Computed properties of Mo3Ga3B (Imm2)

This crystal was modelled from Cr3B4 (Immm) by replacing Cr by Mo, then replacing 75% of the B by Ga in an ordered pattern.

We optimised the atoms and lattice with plane-wave r2SCAN in our DFT code, keeping the symmetry. We then ran the hybrid HSE06 (our DFT code) and the hybrid HSE12s (our DFT code) on the result. For comparison we relaxed it with the machine-learned potential SevenNet-0.

Computing times, on virtual CPUs of a shared AMD EPYC server
Method | k-points | One run
r2SCAN (our DFT code) | 11×11×11 | 3 min on 1 CPU
r2SCAN (VASP) | 11×11×11 | not given
HSE06 (our DFT code) | 9×9×9 | 3.2 min on 8 CPUs
HSE12s (our DFT code) | 9×9×9 | 3.9 min on 8 CPUs
SevenNet-0 | n/a | under 1 s on 1 CPU
One run is the wall time to compute the 7-atom cell from scratch, at fixed geometry with those k-points, plus any analysis of its bands, orbitals and charges, which differs between methods.

The cell's proportions changed by 30% as it relaxed. A machine-learned potential finds that this structure, once disturbed, distorts and gains at least 175 meV per atom. HSE06 tends to make a metal's bands too wide and its moments too large, so a GGA is often nearer to measurement. HSE12s tends to make a metal's bands too wide and its moments too large, so a GGA is often nearer to measurement. HSE12s is a refit of the screened hybrid HSE06, with more exact exchange of half the range. The density of states is a broadened average over interpolated bands, and can be 20% or more from the value at the Fermi level itself.

data_Mo3Ga3B
_symmetry_space_group_name_H-M 'Imm2'
_symmetry_Int_Tables_number 44
_cell_length_a 3.176
_cell_length_b 3.889
_cell_length_c 15.674
_cell_angle_alpha 90
_cell_angle_beta 90
_cell_angle_gamma 90
loop_
_atom_site_label
_atom_site_fract_x
_atom_site_fract_y
_atom_site_fract_z
Ga1 0 0 0.4423
B1 0 0 0.574
Ga2 0 0.5 0.3474
Ga3 0.5 0 0.1419
Mo1 0 0 0.0107
Mo2 0 0.5 0.1806
Mo3 0.5 0 0.3031

Formation energy (eV/atom): r2SCAN gives 0.179, SevenNet-0 gives 0.023
Volume per atom (Å³): r2SCAN gives 13.83, SevenNet-0 gives 14.08
Density of states within 0.4 eV of E_F (states/eV per atom): r2SCAN gives 0.70, HSE06 gives 0.55, HSE12s gives 0.56

It has no band gap in r2SCAN, and the states at the Fermi level are mainly Mo d. It has none in HSE06 or HSE12s either.

At 0 K, SevenNet-0 finds it unstable against strain. In r2SCAN it is unstable against its elements.